Computed properties of Sr4BaO5 (I4/m)

Sr4BaO5 was modelled from Sr4CaO5 (I4/m) by replacing Ca by Ba.

We optimised the atoms and lattice with plane-wave PBEsol in VASP, keeping the symmetry. We then ran the hybrid HSE06 (Quantum ESPRESSO) on the result. For comparison we relaxed it with the machine-learned potential MACE-MPA-0.

Computing times, on virtual CPUs of a shared AMD EPYC server
Method | k-points | One run
PBEsol (VASP) | 6×6×6 | not given
r2SCAN (VASP) | 6×6×6 | not given
MVS (VASP) | 6×6×6 | not given
HSE06 (Quantum ESPRESSO) | 3×3×3 | 10 min on 16 CPUs
B1WC (VASP) | 3×3×3 | not given
HSE06+BSE (VASP) | 5×5×5 | not given
MACE-MPA-0 | n/a | under 1 s on 1 CPU
One run is the wall time to compute the 10-atom cell from scratch, at fixed geometry with those k-points, plus any analysis of its bands, orbitals and charges, which differs between methods. Semilocal runs correct the energies, forces and stresses of B1WC (VASP) for a coarse k-mesh, and a single run's time leaves them out. The time of a method with +BSE in its name includes its semilocal bands and screening, but not the run whose gap it borrows.

The HSE06 k-mesh misses a band edge, which was reached by a step of 0.27 eV along the PBEsol bands.

data_Sr4BaO5
_symmetry_space_group_name_H-M 'I4/m'
_symmetry_Int_Tables_number 87
_cell_length_a 8.235
_cell_length_b 8.235
_cell_length_c 5.214
_cell_angle_alpha 90
_cell_angle_beta 90
_cell_angle_gamma 90
loop_
_atom_site_label
_atom_site_fract_x
_atom_site_fract_y
_atom_site_fract_z
O1 0 0 0.5
O2 0.31 0.105 0
Ba1 0 0 0
Sr1 0.1977 0.3996 0

Ba has 6 O at 2.61 to 2.70 Å; Sr has 6 O at 2.51 to 2.62 Å.

Band gap (eV): PBEsol gives 2.47, HSE06 gives 3.99
Formation energy (eV/atom): PBEsol gives −2.777, MACE-MPA-0 gives −2.787
Volume per atom (Å³): PBEsol gives 17.68, MACE-MPA-0 gives 18.41
Bulk modulus (GPa): PBEsol gives 89, MACE-MPA-0 gives 81
Shear modulus (GPa): PBEsol gives 53, MACE-MPA-0 gives 51
Debye temperature from elasticity (K): PBEsol gives 402, MACE-MPA-0 gives 394

In PBEsol the gap is direct; the valence edge is mainly O p; the conduction edge is mainly Sr d. Excitons were added by the Bethe-Salpeter equation (HSE06+BSE, in VASP), on r2SCAN bands moved rigidly to the gap of HSE06. The equation's k-mesh and limited bands can put its refractive index 5% off, or 10% near the absorption edge. HSE06's gap is often 1 to 3 eV too narrow in a wide-gap crystal, and about 1 eV in a thin film, which puts the excitons too low by as much, and an index up to 15% too high. In HSE06+BSE, the mean refractive index at 589 nm is 1.98.

At 0 K, local-orbital PBEsol in the program SIESTA finds no imaginary vibration at the zone centre.